Relaxed structures: La2PdO4

In La2PdO4, every Pd atom was replaced by Ni, Cu or Pt. Each began in the structure of La2PdO4, and the atoms and the lattice relaxed within its symmetry.

La2PdO4 (I4/mmm), unstable to distortion according to a learned potential, relaxed in PBE (SIESTA):
{"group": "I4/mmm", "cell": {"a": 4.103, "c": 12.661}, "sites": [["La", "4e", 0, 0, 0.349], ["O", "4c", 0, 0.5, 0], ["O", "4d", 0, 0.5, 0.25], ["Pd", "2a", 0, 0, 0]]}

La2NiO4 (I4/mmm), spin-polarized, relaxed in PBE (SIESTA):
{"group": "I4/mmm", "cell": {"a": 3.993, "c": 12.776}, "sites": [["La", "4e", 0, 0, 0.3513], ["Ni", "2a", 0, 0, 0], ["O", "4c", 0, 0.5, 0], ["O", "4d", 0, 0.5, 0.25]]}

La2PtO4 (I4/mmm), unstable to distortion according to a learned potential, relaxed in PBE (SIESTA):
{"group": "I4/mmm", "cell": {"a": 4.101, "c": 12.794}, "sites": [["La", "4e", 0, 0, 0.3475], ["O", "4c", 0, 0.5, 0], ["O", "4d", 0, 0.5, 0.25], ["Pt", "2a", 0, 0, 0]]}
